Relaxed structures: GeSi2

In GeSi2, one Ge atom in 16 (next to 4 Ge) was replaced by P or Sb. All runs used one cell of 48 atoms, in which the atoms and the lattice relaxed.

P substituting for Ge (next to 4 Ge) in GeSi2 (P-3m1), 1 in 16, relaxed in r2SCAN:
{"group": "P3m1", "cell": {"a": 7.756, "c": 19.261}, "sites": [["Ge", "1a", 0, 0, 0.6497], ["Ge", "1b", "1/3", "2/3", 0.3487], ["Ge", "1b", "1/3", "2/3", 0.4761], ["Ge", "3d", 0.0011, 0.5005, 0.6513], ["Ge", "3d", 0.0037, 0.5018, 0.5242], ["Ge", "3d", 0.3321, 0.1661, 0.3493], ["Ge", "3d", 0.333, 0.1665, 0.4775], ["P", "1a", 0, 0, 0.5224], ["Si", "1a", 0, 0, 0.1834], ["Si", "1a", 0, 0, 0.3062], ["Si", "1a", 0, 0, 0.8565], ["Si", "1a", 0, 0, 0.9799], ["Si", "1b", "1/3", "2/3", 0.0199], ["Si", "1b", "1/3", "2/3", 0.1436], ["Si", "1b", "1/3", "2/3", 0.6943], ["Si", "1b", "1/3", "2/3", 0.8168], ["Si", "3d", 0.3325, 0.1662, 0.8155], ["Si", "3d", 0.3336, 0.1668, 0.0203], ["Si", "3d", 0.3339, 0.167, 0.1436], ["Si", "3d", 0.3342, 0.1671, 0.6926], ["Si", "3d", 0.5, 0.0001, 0.1842], ["Si", "3d", 0.5001, 0.0002, 0.9794], ["Si", "3d", 0.5001, 0.0002, 0.307], ["Si", "3d", 0.5003, 0.0005, 0.8561]]}

P substituting for Ge (next to 4 Ge) in GeSi2 (P-3m1), 1 in 16, relaxed in PBEsol:
{"group": "P3m1", "cell": {"a": 7.745, "c": 19.218}, "sites": [["Ge", "1a", 0, 0, 0.6495], ["Ge", "1b", "1/3", "2/3", 0.3482], ["Ge", "1b", "1/3", "2/3", 0.4756], ["Ge", "3d", 0.0013, 0.5006, 0.6517], ["Ge", "3d", 0.0042, 0.5021, 0.5245], ["Ge", "3d", 0.3318, 0.1659, 0.349], ["Ge", "3d", 0.3328, 0.1664, 0.4775], ["P", "1a", 0, 0, 0.5224], ["Si", "1a", 0, 0, 0.1828], ["Si", "1a", 0, 0, 0.3055], ["Si", "1a", 0, 0, 0.8568], ["Si", "1a", 0, 0, 0.9801], ["Si", "1b", "1/3", "2/3", 0.0198], ["Si", "1b", "1/3", "2/3", 0.1435], ["Si", "1b", "1/3", "2/3", 0.695], ["Si", "1b", "1/3", "2/3", 0.8174], ["Si", "3d", 0.3322, 0.1661, 0.8158], ["Si", "3d", 0.3338, 0.1669, 0.0202], ["Si", "3d", 0.3339, 0.167, 0.6929], ["Si", "3d", 0.3341, 0.167, 0.1435], ["Si", "3d", 0.5, 0.0001, 0.1839], ["Si", "3d", 0.5001, 0.0003, 0.9794], ["Si", "3d", 0.5002, 0.0005, 0.3067], ["Si", "3d", 0.5004, 0.0008, 0.8561]]}

Sb substituting for Ge (next to 4 Ge) in GeSi2 (P-3m1), 1 in 16, relaxed in r2SCAN:
{"group": "P3m1", "cell": {"a": 7.788, "c": 19.381}, "sites": [["Ge", "1a", 0, 0, 0.6612], ["Ge", "1b", "1/3", "2/3", 0.3477], ["Ge", "1b", "1/3", "2/3", 0.4753], ["Ge", "3d", 0.0008, 0.5004, 0.6519], ["Ge", "3d", 0.0034, 0.5017, 0.5241], ["Ge", "3d", 0.335, 0.1675, 0.3462], ["Ge", "3d", 0.3534, 0.1767, 0.4732], ["Sb", "1a", 0, 0, 0.5244], ["Si", "1a", 0, 0, 0.1835], ["Si", "1a", 0, 0, 0.3059], ["Si", "1a", 0, 0, 0.8568], ["Si", "1a", 0, 0, 0.9797], ["Si", "1b", "1/3", "2/3", 0.0201], ["Si", "1b", "1/3", "2/3", 0.1427], ["Si", "1b", "1/3", "2/3", 0.6947], ["Si", "1b", "1/3", "2/3", 0.8171], ["Si", "3d", 0.0003, 0.5001, 0.8576], ["Si", "3d", 0.0004, 0.5002, 0.1826], ["Si", "3d", 0.0013, 0.5007, 0.3045], ["Si", "3d", 0.3331, 0.1665, 0.0203], ["Si", "3d", 0.3331, 0.1666, 0.143], ["Si", "3d", 0.3347, 0.1673, 0.8177], ["Si", "3d", 0.3386, 0.1693, 0.6958], ["Si", "3d", 0.5, 0.0001, 0.9801]]}

Sb substituting for Ge (next to 4 Ge) in GeSi2 (P-3m1), 1 in 16, relaxed in PBEsol:
{"group": "P3m1", "cell": {"a": 7.778, "c": 19.328}, "sites": [["Ge", "1a", 0, 0, 0.6617], ["Ge", "1b", "1/3", "2/3", 0.3472], ["Ge", "1b", "1/3", "2/3", 0.4749], ["Ge", "3d", 0.0011, 0.5006, 0.6522], ["Ge", "3d", 0.004, 0.502, 0.5244], ["Ge", "3d", 0.335, 0.1675, 0.3458], ["Ge", "3d", 0.354, 0.177, 0.4731], ["Sb", "1a", 0, 0, 0.5246], ["Si", "1a", 0, 0, 0.1831], ["Si", "1a", 0, 0, 0.3055], ["Si", "1a", 0, 0, 0.8567], ["Si", "1a", 0, 0, 0.9797], ["Si", "1b", "1/3", "2/3", 0.0199], ["Si", "1b", "1/3", "2/3", 0.1425], ["Si", "1b", "1/3", "2/3", 0.6954], ["Si", "1b", "1/3", "2/3", 0.8178], ["Si", "3d", 0.0001, 0.5001, 0.8577], ["Si", "3d", 0.0003, 0.5002, 0.1821], ["Si", "3d", 0.0013, 0.5007, 0.3041], ["Si", "3d", 0.333, 0.1665, 0.0201], ["Si", "3d", 0.333, 0.1665, 0.1429], ["Si", "3d", 0.3347, 0.1674, 0.8181], ["Si", "3d", 0.339, 0.1695, 0.6961], ["Si", "3d", 0.5001, 0.0003, 0.9803]]}
